Relaxed structures: RuNi4Si10

The amount of Ge in RuNi4Si10 was varied, by putting it in place of one Si atom (site 4 of 5) in cells of 45 and 15 atoms. In each cell the atoms and the lattice relaxed.

RuNi4Si10 (R-3m), relaxed in OFR2 (VASP):
{"group": "R-3m", "cell": {"a": 3.822, "c": 47.439}, "sites": [["Ni", "6c", 0, 0, 0.097], ["Ni", "6c", 0, 0, 0.301], ["Ru", "3b", 0, 0, 0.5], ["Si", "6c", 0, 0, 0.0487], ["Si", "6c", 0, 0, 0.1469], ["Si", "6c", 0, 0, 0.2514], ["Si", "6c", 0, 0, 0.35], ["Si", "6c", 0, 0, 0.4487]]}

RuNi4Si10 (R-3m), relaxed in r2SCAN (our DFT code):
{"group": "R-3m", "cell": {"a": 3.822, "c": 47.444}, "sites": [["Ni", "6c", 0, 0, 0.097], ["Ni", "6c", 0, 0, 0.301], ["Ru", "3b", 0, 0, 0.5], ["Si", "6c", 0, 0, 0.0487], ["Si", "6c", 0, 0, 0.147], ["Si", "6c", 0, 0, 0.2514], ["Si", "6c", 0, 0, 0.35], ["Si", "6c", 0, 0, 0.4488]]}

RuNi4Si10 (R-3m), relaxed in HISS (our DFT code):
{"group": "R-3m", "cell": {"a": 3.789, "c": 47.102}, "sites": [["Ni", "6c", 0, 0, 0.0967], ["Ni", "6c", 0, 0, 0.3011], ["Ru", "3b", 0, 0, 0.5], ["Si", "6c", 0, 0, 0.0488], ["Si", "6c", 0, 0, 0.1471], ["Si", "6c", 0, 0, 0.2512], ["Si", "6c", 0, 0, 0.35], ["Si", "6c", 0, 0, 0.4491]]}

RuNi4Si10 (R-3m), relaxed in HSE06 (our DFT code):
{"group": "R-3m", "cell": {"a": 3.814, "c": 47.33}, "sites": [["Ni", "6c", 0, 0, 0.0969], ["Ni", "6c", 0, 0, 0.301], ["Ru", "3b", 0, 0, 0.5], ["Si", "6c", 0, 0, 0.0488], ["Si", "6c", 0, 0, 0.1473], ["Si", "6c", 0, 0, 0.2512], ["Si", "6c", 0, 0, 0.35], ["Si", "6c", 0, 0, 0.449]]}

Ge substituting for Si (site 4 of 5) in RuNi4Si10 (R-3m), 3.33% Ge, relaxed in PBEsol (our DFT code):
45
Lattice="5.7403 -3.3142 0.0123 0.0074 6.6412 -0.0062 -1.888 1.09 15.8387" pbc="T T T"
Si 1.916 -1.106 0.8
Si 0.005 2.212 0.797
Si 3.834 2.217 0.803
Ni 1.919 1.104 1.547
Ni 0.011 4.427 1.54
Ni 3.828 -2.21 1.554
Si 0.003 -0.002 2.316
Si 3.836 0.003 2.322
Si 1.923 3.317 2.316
Si 3.832 -2.213 3.907
Si 1.925 1.1 3.901
Si 0.017 4.424 3.895
Ni 0.004 -0.002 4.609
Ni 3.846 0.002 4.615
Ni 1.928 3.309 4.609
Si 1.925 -1.111 5.456
Si 0.014 2.207 5.481
Si 3.843 2.211 5.487
Si 0.007 -0.004 6.98
Si 3.845 0.001 6.986
Si 1.929 3.311 6.98
Ru 1.926 -1.112 7.85
Ru 0.014 2.206 7.92
Ru 3.844 2.212 7.927
Si 3.852 -2.224 8.84
Si 1.93 1.114 8.832
Si 0.007 4.413 8.826
Ge 1.928 -1.113 10.358
Si 0.016 2.205 10.358
Si 3.846 2.21 10.364
Ni 3.868 -2.233 11.25
Ni 1.932 1.13 11.242
Ni -0.005 4.403 11.236
Si 0.01 -0.006 11.965
Si 3.854 -0.001 11.973
Si 1.935 3.305 11.966
Si 3.847 -2.221 13.542
Si 1.937 1.097 13.535
Si 0.026 4.415 13.529
Ni 0.023 -0.013 14.314
Ni 3.85 -0.009 14.324
Ni 1.94 3.311 14.318
Si 1.936 -1.118 15.066
Si 0.025 2.199 15.058
Si 3.856 2.205 15.064

Ge substituting for Si (site 4 of 5) in RuNi4Si10 (R-3m), 3.33% Ge, relaxed in r2SCAN (our DFT code):
45
Lattice="5.7406 -3.3144 0.0103 0.0033 6.6344 -0.0051 -1.8923 1.0925 15.8475" pbc="T T T"
Si 1.917 -1.107 0.798
Si 0.004 2.209 0.797
Si 3.833 2.212 0.802
Ni 3.828 -2.21 1.55
Ni 1.918 1.102 1.544
Ni 0.007 4.422 1.539
Si 0.001 0 2.315
Si 3.833 0.002 2.321
Si 1.919 3.314 2.316
Si 3.832 -2.213 3.903
Si 1.923 1.098 3.899
Si 0.014 4.42 3.893
Ni 0.002 -0.001 4.604
Ni 3.843 0 4.611
Ni 1.925 3.306 4.606
Si 1.922 -1.11 5.458
Si 0.01 2.207 5.485
Si 3.838 2.208 5.49
Si 0.005 -0.003 6.971
Si 3.842 -0.003 6.98
Si 1.927 3.309 6.974
Ru 1.921 -1.109 7.852
Ru 0.013 2.205 7.925
Ru 3.841 2.206 7.931
Si 3.85 -2.223 8.849
Si 1.926 1.117 8.848
Si -0.001 4.408 8.843
Ge 1.926 -1.112 10.36
Si 0.014 2.203 10.363
Si 3.842 2.207 10.369
Ni 3.864 -2.231 11.259
Ni 1.928 1.128 11.255
Ni -0.009 4.401 11.25
Si 0.004 -0.002 11.975
Si 3.85 -0.001 11.982
Si 1.929 3.301 11.977
Si 3.844 -2.219 13.548
Si 1.933 1.095 13.543
Si 0.022 4.413 13.538
Ni 0.019 -0.011 14.324
Ni 3.846 -0.009 14.333
Ni 1.934 3.308 14.328
Si 1.931 -1.115 15.073
Si 0.019 2.2 15.067
Si 3.848 2.203 15.072

Ge substituting for Si (site 4 of 5) in RuNi4Si10 (R-3m), 3.33% Ge, relaxed in HISS (our DFT code):
45
Lattice="5.6934 -3.2871 -0.005 -0.0006 6.5732 0.0025 -1.9081 1.1017 15.7437" pbc="T T T"
Si 1.897 -1.095 0.79
Si -0.001 2.191 0.796
Si 3.795 2.191 0.793
Ni 3.792 -2.189 1.523
Ni 1.896 1.092 1.522
Ni 0.001 4.385 1.524
Si -0.003 0.002 2.3
Si 3.797 0.003 2.296
Si 1.895 3.283 2.299
Si 3.79 -2.188 3.871
Si 1.896 1.091 3.87
Si 0.002 4.386 3.873
Ni -0.009 0.005 4.562
Ni 3.803 0.008 4.556
Ni 1.894 3.276 4.559
Si 1.897 -1.095 5.419
Si -0.005 2.191 5.468
Si 3.793 2.195 5.465
Si -0.005 0.003 6.934
Si 3.795 0.014 6.92
Si 1.885 3.279 6.923
Ru 1.904 -1.099 7.778
Ru -0.013 2.194 7.884
Ru 3.786 2.2 7.882
Si 3.806 -2.198 8.794
Si 1.89 1.109 8.774
Si -0.016 4.382 8.777
Ge 1.89 -1.091 10.262
Si -0.008 2.197 10.287
Si 3.786 2.194 10.285
Ni 3.805 -2.197 11.19
Ni 1.888 1.121 11.189
Ni -0.027 4.377 11.191
Si -0.018 0.011 11.891
Si 3.796 0.011 11.888
Si 1.888 3.28 11.89
Si 3.785 -2.185 13.448
Si 1.888 1.098 13.448
Si -0.007 4.389 13.451
Ni -0.01 0.006 14.233
Ni 3.787 0.006 14.233
Ni 1.888 3.291 14.236
Si 1.887 -1.09 14.963
Si -0.01 2.196 14.962
Si 3.786 2.197 14.96

Ge substituting for Si (site 4 of 5) in RuNi4Si10 (R-3m), 3.33% Ge, relaxed in HSE06 (our DFT code):
45
Lattice="5.7268 -3.3064 0.0122 0.0051 6.6217 -0.0061 -1.8837 1.0876 15.813" pbc="T T T"
Si 1.913 -1.104 0.8
Si 0.006 2.205 0.798
Si 3.825 2.208 0.804
Ni 3.819 -2.205 1.545
Ni 1.915 1.099 1.539
Ni 0.011 4.414 1.532
Si 0.002 -0.001 2.311
Si 3.827 0.002 2.317
Si 1.916 3.306 2.311
Si 3.825 -2.208 3.903
Si 1.922 1.094 3.897
Si 0.019 4.411 3.891
Ni 0.003 -0.002 4.591
Ni 3.839 0.001 4.596
Ni 1.924 3.296 4.59
Si 1.92 -1.109 5.451
Si 0.013 2.201 5.486
Si 3.832 2.204 5.492
Si 0.006 -0.003 6.967
Si 3.836 -0.001 6.974
Si 1.924 3.3 6.968
Ru 1.92 -1.108 7.825
Ru 0.015 2.2 7.914
Ru 3.834 2.202 7.921
Si 3.842 -2.218 8.821
Si 1.924 1.111 8.818
Si 0.005 4.4 8.812
Ge 1.923 -1.11 10.324
Si 0.016 2.199 10.333
Si 3.836 2.202 10.339
Ni 3.853 -2.225 11.242
Ni 1.925 1.122 11.237
Ni -0.004 4.393 11.231
Si 0.006 -0.003 11.942
Si 1.927 3.294 11.945
Si 3.843 0 11.951
Si 3.837 -2.215 13.52
Si 1.932 1.091 13.515
Si 0.026 4.403 13.509
Ni 0.021 -0.012 14.295
Ni 3.841 -0.009 14.307
Ni 1.934 3.3 14.301
Si 1.929 -1.114 15.039
Si 0.023 2.193 15.032
Si 3.844 2.198 15.038

Ge substituting for Si (site 4 of 5) in RuNi4Si10 (R-3m), 10% Ge, relaxed in PBEsol (our DFT code):
15
Lattice="1.9211 -3.3295 -0.0004 3.844 0.001 -0.0004 -1.9236 1.1106 15.9116" pbc="T T T"
Si 1.922 -1.109 0.82
Ni 3.843 -2.219 1.562
Si -0.001 0.001 2.32
Si 3.843 -2.219 3.915
Ni -0.001 0 4.614
Si 1.921 -1.109 5.471
Si -0.002 0.001 6.987
Ru 1.921 -1.109 7.88
Si 3.843 -2.219 8.802
Ge 1.921 -1.109 10.398
Ni 3.843 -2.219 11.33
Si -0.001 0.001 12.062
Si 3.842 -2.218 13.616
Ni -0.002 0.001 14.41
Si 1.92 -1.108 15.142

Ge substituting for Si (site 4 of 5) in RuNi4Si10 (R-3m), 10% Ge, relaxed in OFR2 (VASP):
15
Lattice="1.9198 -3.3258 0.0003 3.8401 0.0003 0.0003 -1.9188 1.1078 15.9178" pbc="T T T"
Si 1.921 -1.109 0.82
Ni 3.84 -2.217 1.561
Si -0.001 0 2.319
Si 3.841 -2.218 3.913
Ni 0.001 0 4.61
Si 1.92 -1.109 5.471
Si 0.001 0 6.978
Ru 1.921 -1.109 7.883
Si 3.841 -2.218 8.822
Ge 1.922 -1.11 10.404
Ni 3.842 -2.218 11.34
Si 0.001 -0.001 12.074
Si 3.841 -2.217 13.625
Ni -0.001 0 14.419
Si 1.919 -1.108 15.15

Ge substituting for Si (site 4 of 5) in RuNi4Si10 (R-3m), 10% Ge, relaxed in r2SCAN (our DFT code):
15
Lattice="1.9205 -3.3271 0.0006 3.8416 0.0004 0.0006 -1.9185 1.1077 15.9284" pbc="T T T"
Si 1.922 -1.11 0.82
Ni 3.842 -2.218 1.562
Si 0 0 2.323
Si 3.843 -2.219 3.916
Ni 0.001 -0.001 4.613
Si 1.921 -1.109 5.48
Si 0 0 6.985
Ru 1.921 -1.109 7.889
Si 3.842 -2.218 8.821
Ge 1.923 -1.11 10.408
Ni 3.843 -2.219 11.351
Si 0.001 0 12.081
Si 3.844 -2.219 13.632
Ni 0.002 -0.001 14.429
Si 1.922 -1.109 15.161

Ge substituting for Si (site 4 of 5) in RuNi4Si10 (R-3m), 10% Ge, relaxed in HISS (our DFT code):
15
Lattice="1.9024 -3.2969 0.0019 3.8064 0.001 0.0019 -1.8953 1.0943 15.8062" pbc="T T T"
Si 1.905 -1.1 0.815
Ni 3.807 -2.198 1.545
Si 0.001 0 2.307
Si 3.811 -2.2 3.892
Ni 0.005 -0.003 4.568
Si 1.907 -1.101 5.453
Si 0.003 -0.002 6.934
Ru 1.907 -1.101 7.836
Si 3.811 -2.2 8.745
Ge 1.907 -1.101 10.321
Ni 3.809 -2.199 11.279
Si 0.003 -0.002 11.982
Si 3.812 -2.201 13.53
Ni 0.005 -0.003 14.323
Si 1.908 -1.101 15.044

Ge substituting for Si (site 4 of 5) in RuNi4Si10 (R-3m), 10% Ge, relaxed in HSE06 (our DFT code):
15
Lattice="1.9173 -3.3215 -0.0014 3.8351 0.0003 -0.0014 -1.9233 1.1104 15.8906" pbc="T T T"
Si 1.918 -1.107 0.82
Ni 3.835 -2.214 1.554
Si -0.001 0.001 2.319
Si 3.835 -2.214 3.913
Ni -0.001 0 4.599
Si 1.915 -1.106 5.475
Si -0.004 0.003 6.979
Ru 1.914 -1.105 7.87
Si 3.833 -2.213 8.778
Ge 1.914 -1.105 10.373
Ni 3.83 -2.211 11.325
Si -0.005 0.003 12.042
Si 3.831 -2.212 13.597
Ni -0.005 0.003 14.396
Si 1.911 -1.103 15.119
